Relaxed structures: GeSi4C

Biaxial strain was applied to GeSi4C in the (0001) plane. Positive strain is tensile. Indices refer to the conventional cell of the ordered crystal (P3m1). The atoms and the rest of the lattice relaxed, so that the only stress is the imposed one.

GeSi4C (P3m1), -2% biaxial strain in the (0001) plane, relaxed in PBEsol (GPAW):
{"group": "P3m1", "cell": {"a": 3.54, "c": 9.145}, "sites": [["C", "1a", 0, 0, 0.748], ["Ge", "1c", "2/3", "1/3", 0.4255], ["Si", "1a", 0, 0, 0.5398], ["Si", "1b", "1/3", "2/3", 0.0632], ["Si", "1b", "1/3", "2/3", 0.8069], ["Si", "1c", "2/3", "1/3", 0.1666]]}

GeSi4C (P3m1), -1% biaxial strain in the (0001) plane, relaxed in PBEsol (GPAW):
{"group": "P3m1", "cell": {"a": 3.576, "c": 9.098}, "sites": [["C", "1a", 0, 0, 0.7479], ["Ge", "1c", "2/3", "1/3", 0.4266], ["Si", "1a", 0, 0, 0.5387], ["Si", "1b", "1/3", "2/3", 0.0644], ["Si", "1b", "1/3", "2/3", 0.8067], ["Si", "1c", "2/3", "1/3", 0.1658]]}

GeSi4C (P3m1), +1% biaxial strain in the (0001) plane, relaxed in PBEsol (GPAW):
{"group": "P3m1", "cell": {"a": 3.648, "c": 9.012}, "sites": [["C", "1a", 0, 0, 0.7476], ["Ge", "1c", "2/3", "1/3", 0.4284], ["Si", "1a", 0, 0, 0.5365], ["Si", "1b", "1/3", "2/3", 0.0668], ["Si", "1b", "1/3", "2/3", 0.8066], ["Si", "1c", "2/3", "1/3", 0.1642]]}

GeSi4C (P3m1), +2% biaxial strain in the (0001) plane, relaxed in PBEsol (GPAW):
{"group": "P3m1", "cell": {"a": 3.684, "c": 8.973}, "sites": [["C", "1a", 0, 0, 0.7473], ["Ge", "1c", "2/3", "1/3", 0.4293], ["Si", "1a", 0, 0, 0.5353], ["Si", "1b", "1/3", "2/3", 0.068], ["Si", "1b", "1/3", "2/3", 0.8067], ["Si", "1c", "2/3", "1/3", 0.1635]]}

GeSi4C (P3m1), +2% biaxial strain in the (0001) plane, other dimensions held, relaxed in PBEsol (GPAW):
{"group": "P3m1", "cell": {"a": 3.684, "c": 9.05}, "sites": [["C", "1a", 0, 0, 0.7467], ["Ge", "1c", "2/3", "1/3", 0.4292], ["Si", "1a", 0, 0, 0.5358], ["Si", "1b", "1/3", "2/3", 0.0677], ["Si", "1b", "1/3", "2/3", 0.8068], ["Si", "1c", "2/3", "1/3", 0.1639]]}
